Relaxed structures: Ga3AlAs2Sb2

One point defect at a time was put into Ga3AlAs2Sb2: Ga vacancy (site 1 of 3); Ga-on-As antisite (next to 1 Al and 3 Ga); H interstitial. The perfect cell has 32 atoms. Its lattice was held, and the atoms relaxed.

A neutral Ga vacancy (site 1 of 3) in Ga3AlAs2Sb2 (P1), 32-atom cell, relaxed in r2SCAN:
31
Lattice="-5.6818 2.096 -7.1263 -6.9504 -6.2903 0.004 -1.265 8.384 7.1282" pbc="T T T"
Ga -9.401 -1.993 -5.377
As -6.969 2.122 -4.936
Ga -6.471 0.067 -3.561
Ga -6.446 4.234 -3.568
Sb -10.741 -2.11 -3.108
Sb -3.811 0.01 -3.126
Sb -10.766 2.091 -3.12
Al -9.849 0.012 -1.76
Al -9.972 4.212 -1.757
Al -2.892 2.102 -1.745
As -7.445 -4.147 -1.292
As -7.454 -0.063 -1.294
As -7.568 4.202 -1.302
Ga -0.139 0.023 -0.08
Ga -7.052 2.054 -0.086
Ga -7.058 6.285 0.023
Sb -4.805 -2.098 0.401
Sb -4.413 2.112 0.439
Sb -4.406 6.259 0.43
Sb -11.405 4.187 0.467
Ga -3.723 -0.064 1.746
Ga -10.597 2.085 1.811
Ga -3.548 4.197 1.829
As -8.097 -2.103 2.219
As -8.188 2.043 2.204
As -8.237 6.302 2.25
Ga -7.733 -0.068 3.579
Ga -7.756 4.132 3.554
Sb -5.096 4.201 3.978
Al -4.383 6.294 5.441
As -1.945 6.264 5.839

A neutral Ga vacancy (site 1 of 3) in Ga3AlAs2Sb2 (P1), 32-atom cell, relaxed in PBEsol:
31
Lattice="-5.6653 2.0907 -7.1062 -6.9308 -6.2741 0.0046 -1.2622 8.3625 7.1086" pbc="T T T"
Ga -9.379 -1.947 -5.389
As -6.956 2.108 -4.924
Ga -6.434 4.222 -3.571
Ga -6.456 0.064 -3.54
Sb -10.71 -2.111 -3.111
Sb -3.799 0.013 -3.102
Sb -10.737 2.077 -3.118
Al -9.803 0.006 -1.757
Al -9.948 4.205 -1.757
Al -2.857 2.102 -1.732
As -7.403 -0.116 -1.253
As -7.539 4.191 -1.303
As -7.383 -4.082 -1.245
Ga -0.138 0.027 -0.081
Ga -7.037 2.041 -0.092
Ga -7.034 6.271 0.025
Sb -4.927 -2.093 0.376
Sb -4.401 2.11 0.438
Sb -4.388 6.239 0.426
Sb -11.373 4.18 0.475
Ga -3.726 -0.095 1.715
Ga -10.559 2.077 1.816
Ga -3.517 4.186 1.831
As -8.03 -2.102 2.159
As -8.15 2.039 2.208
As -8.218 6.293 2.244
Ga -7.717 -0.084 3.566
Ga -7.742 4.131 3.554
Sb -5.084 4.206 3.962
Al -4.392 6.278 5.472
As -1.942 6.25 5.823

A neutral Ga-on-As antisite (next to 1 Al and 3 Ga) in Ga3AlAs2Sb2 (P1), 32-atom cell, spin-polarized, relaxed in r2SCAN:
32
Lattice="-5.6818 2.096 -7.1263 -6.9504 -6.2903 0.004 -1.265 8.384 7.1282" pbc="T T T"
Ga -9.339 -2.1 -5.338
As -6.945 2.094 -4.942
Ga -6.524 0.005 -3.582
Ga -6.425 4.169 -3.577
Sb -10.739 -2.127 -3.129
Sb -3.861 -0.006 -3.136
Sb -10.734 2.107 -3.136
Al -10.012 -0.003 -1.789
Al -3.028 2.069 -1.753
Al -9.95 4.201 -1.76
As -7.565 -4.209 -1.31
Ga -7.48 -0.006 -1.301
As -7.54 4.202 -1.312
Ga -7.121 -2.072 -0.023
Ga -0.09 0 -0.036
Ga -7.118 2.071 -0.025
Ga -7.034 6.288 -0.027
Sb -4.469 2.119 0.448
Sb -11.375 4.182 0.447
Sb -4.462 -2.114 0.454
Sb -4.402 6.291 0.467
Ga -3.682 0.013 1.76
Ga -10.616 2.11 1.83
Ga -3.659 4.191 1.825
As -8.192 6.281 2.208
As -8.197 -2.125 2.267
As -8.207 2.122 2.262
Ga -7.688 0.002 3.546
Ga -7.692 4.205 3.57
Sb -5.074 4.194 4.016
Al -4.307 6.307 5.371
As -1.88 6.288 5.796

A neutral Ga-on-As antisite (next to 1 Al and 3 Ga) in Ga3AlAs2Sb2 (P1), 32-atom cell, spin-polarized, relaxed in PBEsol:
32
Lattice="-5.6653 2.0907 -7.1062 -6.9308 -6.2741 0.0046 -1.2622 8.3625 7.1086" pbc="T T T"
Ga -9.308 -2.105 -5.319
As -6.929 2.085 -4.927
Ga -6.525 0.002 -3.573
Ga -6.416 4.153 -3.571
Sb -10.719 -2.114 -3.12
Sb -3.869 -0.005 -3.135
Sb -10.716 2.097 -3.125
Al -9.94 -0.001 -1.79
Al -3.022 2.064 -1.753
Al -9.914 4.187 -1.757
As -7.54 -4.192 -1.299
Ga -7.456 -0.006 -1.286
As -7.504 4.188 -1.304
Ga -7.1 -2.065 -0.02
Ga -0.097 -0.001 -0.038
Ga -7.106 2.063 -0.022
Ga -7.007 6.273 -0.029
Sb -4.464 2.116 0.448
Sb -11.35 4.169 0.444
Sb -4.454 -2.114 0.458
Sb -4.381 6.274 0.455
Ga -3.68 0.013 1.757
Ga -10.583 2.101 1.825
Ga -3.644 4.181 1.82
As -8.161 6.265 2.205
As -8.165 -2.119 2.263
As -8.18 2.124 2.26
Ga -7.676 0.006 3.533
Ga -7.676 4.199 3.565
Sb -5.064 4.186 4.005
Al -4.293 6.296 5.359
As -1.868 6.272 5.781

A neutral H interstitial in Ga3AlAs2Sb2 (P1), 32-atom cell, spin-polarized, relaxed in r2SCAN:
33
Lattice="-5.6818 2.096 -7.1263 -6.9504 -6.2903 0.004 -1.265 8.384 7.1282" pbc="T T T"
Ga -9.378 -2.104 -5.339
As -6.983 2.128 -4.914
Ga -6.449 0.033 -3.608
Ga -6.394 4.207 -3.599
Sb -3.854 0.08 -3.166
Sb -10.745 -2.075 -3.133
Sb -10.759 2.126 -3.131
Al -10.002 0.02 -1.78
Al -3.042 2.13 -1.766
Al -9.987 4.213 -1.772
As -7.582 0.008 -1.353
As -7.568 4.129 -1.368
As -7.579 -4.122 -1.314
H -7.334 7.453 -0.742
Ga -7.049 2.083 -0.059
Ga -7.036 -2.053 -0.014
Ga -0.103 0.146 0.006
Ga -6.994 5.99 0.177
Sb -4.415 -2.084 0.446
Sb -4.442 2.115 0.434
Sb -11.389 4.201 0.428
Sb -4.389 6.272 0.459
Ga -3.713 0.026 1.786
Ga -10.662 2.11 1.79
Ga -3.662 4.183 1.802
As -8.201 -2.079 2.227
As -8.227 2.157 2.158
As -8.24 6.254 2.303
Ga -7.659 0.083 3.412
Ga -7.682 4.181 3.583
Sb -5.054 4.212 3.996
Al -4.402 6.372 5.301
As -1.993 6.737 5.514

A neutral H interstitial in Ga3AlAs2Sb2 (P1), 32-atom cell, spin-polarized, relaxed in PBEsol:
33
Lattice="-5.6653 2.0907 -7.1062 -6.9308 -6.2741 0.0046 -1.2622 8.3625 7.1086" pbc="T T T"
Ga -9.355 -2.102 -5.324
As -6.963 2.123 -4.895
Ga -6.433 0.038 -3.59
Ga -6.376 4.198 -3.594
Sb -3.844 0.077 -3.153
Sb -10.715 -2.071 -3.124
Sb -10.733 2.124 -3.126
Al -9.97 0.024 -1.78
Al -3.03 2.122 -1.759
Al -9.965 4.208 -1.769
As -7.548 4.122 -1.376
As -7.55 -4.115 -1.312
As -7.557 0.014 -1.344
H -7.269 7.461 -0.746
Ga -7.034 2.085 -0.057
Ga -7.023 -2.045 -0.017
Ga -0.101 0.149 0.018
Ga -6.97 5.958 0.191
Sb -4.436 2.108 0.43
Sb -11.357 4.185 0.43
Sb -4.413 -2.081 0.451
Sb -4.374 6.258 0.455
Ga -3.704 0.026 1.78
Ga -10.631 2.101 1.792
Ga -3.652 4.166 1.794
As -8.176 -2.077 2.216
As -8.205 2.149 2.156
As -8.221 6.244 2.302
Ga -7.637 0.075 3.394
Ga -7.668 4.165 3.571
Sb -5.051 4.202 3.975
Al -4.397 6.345 5.295
As -1.984 6.721 5.499
